Relaxed structures: YGdO3

A uniaxial stress strained YGdO3 along [1-100]. Positive strain is tensile. The atoms and the rest of the lattice relaxed, so that the only stress is the imposed one.

YGdO3 (P3m1), -2% uniaxial strain along [1-100], spin-polarized, relaxed in PBEsol (VASP):
{"group": "Cm", "cell": {"a": 6.232, "b": 3.723, "c": 5.836, "beta": 91.02}, "sites": [["Gd", "2a", 0.1613, 0.5, 0.2455], ["O", "2a", 0.0023, 0, 0.3582], ["O", "2a", 0.1652, 0.5, 0.6493], ["O", "2a", 0.3319, 0, 0.9981], ["Y", "2a", 0.006, 0, 0.749]]}

YGdO3 (P3m1), -1% uniaxial strain along [1-100], spin-polarized, relaxed in PBEsol (VASP):
{"group": "Cm", "cell": {"a": 6.296, "b": 3.697, "c": 5.821, "beta": 90.52}, "sites": [["Gd", "2a", 0.164, 0.5, 0.2453], ["O", "2a", 0.001, 0, 0.3579], ["O", "2a", 0.166, 0.5, 0.6496], ["O", "2a", 0.3325, 0, 0.9981], ["Y", "2a", 0.003, 0, 0.7491]]}

YGdO3 (P3m1), +1% uniaxial strain along [1-100], spin-polarized, relaxed in PBEsol (VASP):
{"group": "Cm", "cell": {"a": 6.423, "b": 3.646, "c": 5.801, "beta": 90.57}, "sites": [["Gd", "2a", 0.3304, 0, 0.2453], ["O", "2a", 0.0009, 0, 0.3573], ["O", "2a", 0.1658, 0.5, 0.9981], ["O", "2a", 0.3329, 0, 0.6501], ["Y", "2a", 0.0033, 0, 0.7491]]}

YGdO3 (P3m1), +2% uniaxial strain along [1-100], spin-polarized, relaxed in PBEsol (VASP):
{"group": "Cm", "cell": {"a": 6.487, "b": 3.621, "c": 5.796, "beta": 91.15}, "sites": [["Gd", "2a", 0.3276, 0, 0.2455], ["O", "2a", 0.0016, 0, 0.3571], ["O", "2a", 0.1648, 0.5, 0.9982], ["O", "2a", 0.3326, 0, 0.6503], ["Y", "2a", 0.0067, 0, 0.7488]]}

YGdO3 (P3m1), +2% uniaxial strain along [1-100], other dimensions held, spin-polarized, relaxed in PBEsol (VASP):
{"group": "Cm", "cell": {"a": 6.487, "b": 3.672, "c": 5.809, "beta": 90.0}, "sites": [["Gd", "2a", 0.3312, 0, 0.7539], ["O", "2a", 0.001, 0, 0.6432], ["O", "2a", 0.1657, 0.5, 0.0016], ["O", "2a", 0.3327, 0, 0.3494], ["Y", "2a", 0.0027, 0, 0.2519]]}
